Trigonal Ti3V3GaGe from first principles

This crystal was modelled from Ta3V3GaGe (R3; itself made from V6AlGe by substitution) by replacing Ta by Ti.

Method
We optimised the atoms and lattice with plane-wave PBEsol in VASP, keeping the symmetry. We then ran r2SCAN (GPAW) on the result. For comparison we relaxed it with the machine-learned potential PET-OMAD-S and PBE (GPAW).

Computing times, on virtual CPUs of a shared server
Method | k-points | One run
PBEsol (VASP) | 7×7×7 | not given
PBE (GPAW) | 7×7×7 | 4.3 min on 2 CPUs
r2SCAN (GPAW) | 7×7×7 | 3.5 min on 8 CPUs
PET-OMAD-S | n/a | under 1 s on 1 CPU
One run is the wall time to compute the 8-atom cell from scratch, at fixed geometry with those k-points, plus any analysis of its bands, orbitals and charges, which differs between methods.

The density of states is a broadened average over interpolated bands, and can be 20% or more from the value at the Fermi level itself.

Structure
The crystal is trigonal (R3). Its primitive cell in JSON:
{"lattice_angstrom": [[0.0, -2.8171, 3.9536], [-3.4239, -2.8171, -1.9768], [3.4239, -2.8171, -1.9768]], "species": ["V", "V", "V", "Ga", "Ge", "Ti", "Ti", "Ti"], "fractional": [[0.0073, 0.2492, 0.4922], [0.4922, 0.0073, 0.2492], [0.2492, 0.4922, 0.0073], [0.4991, 0.4991, 0.4991], [0.0011, 0.0011, 0.0011], [0.0057, 0.7499, 0.4954], [0.4954, 0.0057, 0.7499], [0.7499, 0.4954, 0.0057]]}

Stability
At 0 K, PET-OMAD-S finds no imaginary vibration in a supercell of 64 atoms.

Properties
Method | Formation energy (eV/atom) | Volume per atom (Å³) | Bulk modulus (GPa) | Density of states at E_F (states/eV per atom)
PBEsol | −0.316 | 14.30 | n/a | 1.66
PET-OMAD-S | −0.319 | 14.25 | 137 | n/a
r2SCAN | n/a | n/a | n/a | 1.51
PBE | −0.267 | 14.94 | n/a | 1.74

It has no band gap in PBEsol, and the states at the Fermi level are mainly V d and Ti d.